Relaxed structures: RuSi

In RuSi, one Si atom in 16 was replaced by F or Re. All runs used one cell of 32 atoms, in which the atoms and the lattice relaxed.

F substituting for Si in RuSi (P213), 1 in 16, relaxed in r2SCAN (VASP):
{"group": "R3", "cell": {"a": 13.323, "c": 8.145}, "sites": [["F", "3a", 0, 0, 0.0549], ["Ru", "3a", 0, 0, 0.3986], ["Ru", "9b", 0.0445, 0.7075, 0.209], ["Ru", "9b", 0.0449, 0.2098, 0.2109], ["Ru", "9b", 0.1207, 0.001, 0.8703], ["Ru", "9b", 0.1602, 0.455, 0.2121], ["Ru", "9b", 0.1677, 0.8309, 0.7137], ["Si", "9b", 0.0249, 0.8856, 0.6299], ["Si", "9b", 0.0251, 0.3901, 0.6393], ["Si", "9b", 0.0336, 0.8072, 0.9709], ["Si", "9b", 0.1662, 0.334, 0.4239], ["Si", "9b", 0.1888, 0.1376, 0.3023]]}

F substituting for Si in RuSi (P213), 1 in 16, relaxed in PBEsol (VASP):
{"group": "R3", "cell": {"a": 13.268, "c": 8.106}, "sites": [["F", "3a", 0, 0, 0.9411], ["Ru", "3a", 0, 0, 0.6015], ["Ru", "9b", 0.0027, 0.5019, 0.6176], ["Ru", "9b", 0.0036, 0.1218, 0.1298], ["Ru", "9b", 0.0047, 0.6268, 0.125], ["Ru", "9b", 0.0383, 0.2122, 0.4557], ["Ru", "9b", 0.1699, 0.4574, 0.457], ["Si", "9b", 0.0007, 0.4998, 0.9087], ["Si", "9b", 0.0513, 0.8618, 0.6986], ["Si", "9b", 0.0563, 0.3579, 0.695], ["Si", "9b", 0.1385, 0.1141, 0.3694], ["Si", "9b", 0.1419, 0.7, 0.6957]]}

Re substituting for Si in RuSi (P213), 1 in 16, relaxed in r2SCAN (VASP):
{"group": "R3", "cell": {"a": 13.336, "c": 8.192}, "sites": [["Re", "3a", 0, 0, 0.6078], ["Ru", "3a", 0, 0, 0.9133], ["Ru", "9b", 0.0424, 0.1997, 0.6976], ["Ru", "9b", 0.0426, 0.7072, 0.7077], ["Ru", "9b", 0.1257, 0.0031, 0.3709], ["Ru", "9b", 0.1572, 0.4508, 0.707], ["Ru", "9b", 0.1663, 0.8329, 0.2108], ["Si", "9b", 0.0024, 0.4991, 0.5858], ["Si", "9b", 0.0224, 0.384, 0.1341], ["Si", "9b", 0.0244, 0.8857, 0.1347], ["Si", "9b", 0.0282, 0.8083, 0.4705], ["Si", "9b", 0.1917, 0.7204, 0.4739]]}

Re substituting for Si in RuSi (P213), 1 in 16, relaxed in PBEsol (VASP):
{"group": "R3", "cell": {"a": 13.287, "c": 8.161}, "sites": [["Re", "3a", 0, 0, 0.6072], ["Ru", "3a", 0, 0, 0.9131], ["Ru", "9b", 0.0001, 0.5004, 0.8798], ["Ru", "9b", 0.043, 0.1995, 0.6978], ["Ru", "9b", 0.0433, 0.7066, 0.7066], ["Ru", "9b", 0.1263, 0.0045, 0.3704], ["Ru", "9b", 0.1565, 0.4506, 0.7063], ["Si", "9b", 0.0021, 0.4994, 0.5868], ["Si", "9b", 0.0223, 0.3842, 0.134], ["Si", "9b", 0.0238, 0.8853, 0.1349], ["Si", "9b", 0.0284, 0.8087, 0.4698], ["Si", "9b", 0.1911, 0.7202, 0.4734]]}
